Relaxed structures: In3GaO6

In In3GaO6, every In atom was replaced by Al or Sc. Each began in the structure of In3GaO6, and the atoms and the lattice relaxed within its symmetry.

Al3GaO6 (R3), relaxed in LDA (VASP):
{"group": "R3", "cell": {"a": 4.795, "c": 13.014}, "sites": [["Al", "3a", 0, 0, 0.3492], ["Al", "3a", 0, 0, 0.6479], ["Al", "3a", 0, 0, 0.8532], ["Ga", "3a", 0, 0, 0.142], ["O", "9b", 0.0249, 0.3542, 0.9193], ["O", "9b", 0.0412, 0.6812, 0.4166]]}

Sc3GaO6 (R3), relaxed in LDA (VASP):
{"group": "R3", "cell": {"a": 5.2, "c": 13.841}, "sites": [["Ga", "3a", 0, 0, 0.1466], ["O", "9b", 0.0066, 0.2964, 0.2479], ["O", "9b", 0.0177, 0.6467, 0.417], ["Sc", "3a", 0, 0, 0.3584], ["Sc", "3a", 0, 0, 0.6437], ["Sc", "3a", 0, 0, 0.8569]]}

Sc3GaO6 (R3), held on the lattice of In3GaO6, relaxed in LDA (VASP):
{"group": "R3", "cell": {"a": 5.346, "c": 14.081}, "sites": [["Ga", "3a", 0, 0, 0.8544], ["O", "9b", 0.0374, 0.6849, 0.9158], ["O", "9b", 0.0424, 0.3702, 0.4181], ["Sc", "3a", 0, 0, 0.1437], ["Sc", "3a", 0, 0, 0.3567], ["Sc", "3a", 0, 0, 0.6436]]}
